Relaxed structures: Cu3AsTe4

In Cu3AsTe4, every Cu atom was replaced by Mn, Co or Au. Each began in the structure of Cu3AsTe4, and the atoms and the lattice relaxed within its symmetry.

Cu3AsTe4 (I-42m), relaxed in vdW-DF-cx (VASP):
{"group": "I-42m", "cell": {"a": 5.97, "c": 11.788}, "sites": [["As", "2b", 0, 0, 0.5], ["Cu", "2a", 0, 0, 0], ["Cu", "4d", 0, 0.5, 0.25], ["Te", "8i", 0.238, 0.238, 0.8675]]}

Cu3AsTe4 (I-42m), relaxed in HSE12s (our DFT code):
{"group": "I-42m", "cell": {"a": 6.035, "c": 11.816}, "sites": [["As", "2b", 0, 0, 0.5], ["Cu", "2a", 0, 0, 0], ["Cu", "4d", 0, 0.5, 0.25], ["Te", "8i", 0.2486, 0.2486, 0.3706]]}

Mn3AsTe4 (I-42m), spin-polarized, not the ground state, relaxed in PBEsol (our DFT code):
{"group": "I-42m", "cell": {"a": 6.26, "c": 12.439}, "sites": [["As", "2b", 0, 0, 0.5], ["Mn", "2a", 0, 0, 0], ["Mn", "4d", 0, 0.5, 0.25], ["Te", "8i", 0.2397, 0.2397, 0.871]]}

Co3AsTe4 (I-42m), spin-polarized, relaxed in PBEsol (our DFT code):
{"group": "I-42m", "cell": {"a": 5.74, "c": 11.413}, "sites": [["As", "2b", 0, 0, 0.5], ["Co", "2a", 0, 0, 0], ["Co", "4d", 0, 0.5, 0.25], ["Te", "8i", 0.2256, 0.2256, 0.8624]]}

Co3AsTe4 (I-42m), spin-polarized, relaxed in HSE12s (our DFT code):
{"group": "I-42m", "cell": {"a": 6.282, "c": 12.364}, "sites": [["As", "2b", 0, 0, 0.5], ["Co", "2a", 0, 0, 0], ["Co", "4d", 0, 0.5, 0.25], ["Te", "8i", 0.2356, 0.2356, 0.8696]]}

Au3AsTe4 (I-42m), relaxed in PBEsol (our DFT code):
{"group": "I-42m", "cell": {"a": 6.238, "c": 12.336}, "sites": [["As", "2b", 0, 0, 0.5], ["Au", "2a", 0, 0, 0], ["Au", "4d", 0, 0.5, 0.25], ["Te", "8i", 0.2477, 0.2477, 0.8729]]}

Au3AsTe4 (I-42m), relaxed in vdW-DF-cx (VASP):
{"group": "I-42m", "cell": {"a": 6.266, "c": 12.365}, "sites": [["As", "2b", 0, 0, 0.5], ["Au", "2a", 0, 0, 0], ["Au", "4d", 0, 0.5, 0.25], ["Te", "8i", 0.2477, 0.2477, 0.8729]]}

Au3AsTe4 (I-42m), relaxed in HSE06 (our DFT code):
{"group": "I-42m", "cell": {"a": 6.276, "c": 12.387}, "sites": [["As", "2b", 0, 0, 0.5], ["Au", "2a", 0, 0, 0], ["Au", "4d", 0, 0.5, 0.25], ["Te", "8i", 0.2454, 0.2454, 0.375]]}

Au3AsTe4 (I-42m), relaxed in HSE12s (our DFT code):
{"group": "I-42m", "cell": {"a": 6.276, "c": 12.371}, "sites": [["As", "2b", 0, 0, 0.5], ["Au", "2a", 0, 0, 0], ["Au", "4d", 0, 0.5, 0.25], ["Te", "8i", 0.2437, 0.2437, 0.3755]]}

Au3AsTe4 (I-42m), held on the lattice of Cu3AsTe4, relaxed in r2SCAN (our DFT code):
{"group": "I-42m", "cell": {"a": 5.983, "c": 11.848}, "sites": [["As", "2b", 0, 0, 0.5], ["Au", "2a", 0, 0, 0], ["Au", "4d", 0, 0.5, 0.25], ["Te", "8i", 0.2488, 0.2488, 0.3744]]}

Au3AsTe4 (I-42m), held on the lattice of Cu3AsTe4, relaxed in PBEsol (our DFT code):
{"group": "I-42m", "cell": {"a": 5.936, "c": 11.739}, "sites": [["As", "2b", 0, 0, 0.5], ["Au", "2a", 0, 0, 0], ["Au", "4d", 0, 0.5, 0.25], ["Te", "8i", 0.25, 0.25, 0.874]]}

Au3AsTe4 (I-42m), held on the lattice of Cu3AsTe4, relaxed in HSE06 (our DFT code):
{"group": "I-42m", "cell": {"a": 6.012, "c": 11.819}, "sites": [["As", "2b", 0, 0, 0.5], ["Au", "2a", 0, 0, 0], ["Au", "4d", 0, 0.5, 0.25], ["Te", "8i", 0.2454, 0.2454, 0.3753]]}

Au3AsTe4 (I-42m), held on the lattice of Cu3AsTe4, relaxed in HSE12s (our DFT code):
{"group": "I-42m", "cell": {"a": 6.034, "c": 11.817}, "sites": [["As", "2b", 0, 0, 0.5], ["Au", "2a", 0, 0, 0], ["Au", "4d", 0, 0.5, 0.25], ["Te", "8i", 0.2445, 0.2445, 0.3755]]}
